Relaxed structures: GeSi2N4

Biaxial strain was applied to GeSi2N4 in the (100) plane. Positive strain is tensile. Indices refer to the conventional cell of the ordered crystal (Pm). On the hexagonal axes of the simpler crystal in which Si and Ge aren't told apart, (100) is of the type {10-10}. The atoms and the rest of the lattice relaxed, so that the only stress is the imposed one.

GeSi2N4 (Pm), relaxed in PBE (GPAW):
{"group": "Pm", "cell": {"a": 7.812, "b": 2.996, "c": 7.841, "beta": 119.64}, "sites": [["Ge", "1b", 0.4013, 0.5, 0.1725], ["Ge", "1b", 0.8295, 0.5, 0.2297], ["N", "1a", 0.3144, 0, 0.0168], ["N", "1a", 0.3329, 0, 0.6685], ["N", "1a", 0.7042, 0, 0.6738], ["N", "1a", 0.984, 0, 0.2992], ["N", "1b", 0.0286, 0.5, 0.6946], ["N", "1b", 0.3066, 0.5, 0.3484], ["N", "1b", 0.6589, 0.5, 0.9579], ["N", "1b", 0.6706, 0.5, 0.3431], ["Si", "1a", 0.1697, 0, 0.7615], ["Si", "1a", 0.239, 0, 0.4155], ["Si", "1a", 0.5901, 0, 0.8207], ["Si", "1b", 0.7702, 0.5, 0.5979]]}

GeSi2N4 (Pm), -0.8% biaxial strain in the (100) plane, relaxed in PBE (GPAW):
{"group": "Pm", "cell": {"a": 7.779, "b": 2.972, "c": 7.832, "beta": 119.28}, "sites": [["Ge", "1b", 0.173, 0.5, 0.405], ["Ge", "1b", 0.2294, 0.5, 0.8305], ["N", "1a", 0.0166, 0, 0.3157], ["N", "1a", 0.2972, 0, 0.9852], ["N", "1a", 0.6678, 0, 0.3314], ["N", "1a", 0.6752, 0, 0.7036], ["N", "1b", 0.3438, 0.5, 0.6722], ["N", "1b", 0.3481, 0.5, 0.3083], ["N", "1b", 0.6951, 0.5, 0.0275], ["N", "1b", 0.9585, 0.5, 0.6554], ["Si", "1a", 0.4141, 0, 0.2388], ["Si", "1a", 0.7615, 0, 0.1688], ["Si", "1a", 0.8203, 0, 0.5867], ["Si", "1b", 0.5994, 0.5, 0.7707]]}

GeSi2N4 (Pm), -1.6% biaxial strain in the (100) plane, relaxed in PBE (GPAW):
{"group": "Pm", "cell": {"a": 7.716, "b": 2.948, "c": 7.853, "beta": 118.92}, "sites": [["Ge", "1b", 0.1736, 0.5, 0.4088], ["Ge", "1b", 0.2288, 0.5, 0.8315], ["N", "1a", 0.0166, 0, 0.3169], ["N", "1a", 0.2948, 0, 0.9865], ["N", "1a", 0.6671, 0, 0.3298], ["N", "1a", 0.6767, 0, 0.7031], ["N", "1b", 0.3446, 0.5, 0.674], ["N", "1b", 0.348, 0.5, 0.3102], ["N", "1b", 0.6958, 0.5, 0.0264], ["N", "1b", 0.9592, 0.5, 0.6518], ["Si", "1a", 0.4126, 0, 0.2386], ["Si", "1a", 0.7618, 0, 0.168], ["Si", "1a", 0.8197, 0, 0.5832], ["Si", "1b", 0.601, 0.5, 0.7712]]}

GeSi2N4 (Pm), -2.4% biaxial strain in the (100) plane, relaxed in PBE (GPAW):
{"group": "Pm", "cell": {"a": 7.653, "b": 2.924, "c": 7.873, "beta": 118.57}, "sites": [["Ge", "1b", 0.1742, 0.5, 0.4127], ["Ge", "1b", 0.228, 0.5, 0.8324], ["N", "1a", 0.0165, 0, 0.3179], ["N", "1a", 0.2919, 0, 0.9877], ["N", "1a", 0.6663, 0, 0.3281], ["N", "1a", 0.6783, 0, 0.7026], ["N", "1b", 0.3454, 0.5, 0.6759], ["N", "1b", 0.3481, 0.5, 0.3124], ["N", "1b", 0.6965, 0.5, 0.0253], ["N", "1b", 0.9599, 0.5, 0.6481], ["Si", "1a", 0.4111, 0, 0.2385], ["Si", "1a", 0.7621, 0, 0.1672], ["Si", "1a", 0.8191, 0, 0.5796], ["Si", "1b", 0.6026, 0.5, 0.7717]]}

GeSi2N4 (Pm), -2.4% biaxial strain in the (100) plane, other dimensions held, relaxed in PBE (GPAW):
{"group": "Pm", "cell": {"a": 7.653, "b": 2.924, "c": 7.767, "beta": 119.04}, "sites": [["Ge", "1b", 0.1714, 0.5, 0.4084], ["Ge", "1b", 0.2306, 0.5, 0.8336], ["N", "1a", 0.0146, 0, 0.3125], ["N", "1a", 0.2929, 0, 0.9889], ["N", "1a", 0.6673, 0, 0.3297], ["N", "1a", 0.6788, 0, 0.7031], ["N", "1b", 0.3445, 0.5, 0.6741], ["N", "1b", 0.3508, 0.5, 0.3155], ["N", "1b", 0.6923, 0.5, 0.0242], ["N", "1b", 0.9615, 0.5, 0.6504], ["Si", "1a", 0.4134, 0, 0.242], ["Si", "1a", 0.7591, 0, 0.1655], ["Si", "1a", 0.8219, 0, 0.5831], ["Si", "1b", 0.6009, 0.5, 0.769]]}
